Cs5F4I (C2/m)

Cs5F4I was derived from Cs5F4Cl (C2/m) by replacing Cl by I.

The geometry is from HSE06 (our DFT code, 420 eV cutoff) under symmetry constraints. Values from r2SCAN (our DFT code), the machine-learned potential PET-MAD-S 1.6 and r2SCAN+D4 (our DFT code) follow a separate relaxation.

Computing times, on virtual CPUs of a shared AMD EPYC server
Method | k-points | One run
HSE06 (our DFT code) | 4×4×4 | 63 s on 4 CPUs
r2SCAN (our DFT code) | 6×6×6 | 2.7 min on 1 CPU
r2SCAN+D4 (our DFT code) | 6×6×6 | 84 s on 1 CPU
mTASK (VASP) | 6×6×6 | not given
DD-r2SCANH (our DFT code) | 3×3×3 | 2.5 min on 2 CPUs
PET-MAD-S 1.6 | n/a | under 1 s on 1 CPU
One run is the wall time to compute the 10-atom cell from scratch, at fixed geometry with those k-points, plus any analysis of its bands, orbitals and charges, which differs between methods. One run of DD-r2SCANH (our DFT code) leaves out the run for its permittivity. Semilocal runs correct the energies, forces and stresses of HSE06 (our DFT code) for a coarse k-mesh, and a single run's time leaves them out.

Spin-orbit coupling is left out of the properties listed below, though the crystal holds I. The formation energy's elemental references include the I2 molecule. The HSE06 k-mesh is coarse, which can put its gap about 0.05 eV off.

Band gap (eV): HSE06 gives 4.28, r2SCAN gives 3.85, r2SCAN+D4 gives 3.90
Formation energy (eV/atom): HSE06 gives −2.471, r2SCAN gives −2.619, PET-MAD-S 1.6 gives −2.636, r2SCAN+D4 gives −2.645
Volume per atom (Å³): HSE06 gives 35.43, r2SCAN gives 34.09, PET-MAD-S 1.6 gives 33.69, r2SCAN+D4 gives 33.52
Mean static permittivity: r2SCAN+D4 gives 7.7
Bulk modulus (GPa): PET-MAD-S 1.6 gives 12
Harmonic-mean electron mass (m_e): r2SCAN gives 0.470, r2SCAN+D4 gives 0.466
Mean electronic permittivity: r2SCAN+D4 gives 2.40
Shear modulus (GPa): PET-MAD-S 1.6 gives 7

In HSE06 the gap is direct. mTASK in the program VASP disagrees on the band gap, giving 7.30 eV. The hybrid DD-r2SCANH in our DFT code disagrees on the band gap, giving 6.30 eV.

At 0 K, HSE06 finds no imaginary vibration at the zone centre.

Monoclinic, C2/m (No. 12), with a = 14.245 Å, b = 4.402 Å, c = 12.469 Å, β = 115.0°
F 4i (0.1740, 0, 0.2269), 4i (0.3994, 0, 0.0914)
I 2c (0, 0, 1/2)
Cs 2a (0, 0, 0), 4i (0.7905, 0, 0.1644), 4i (0.5970, 0, 0.3190)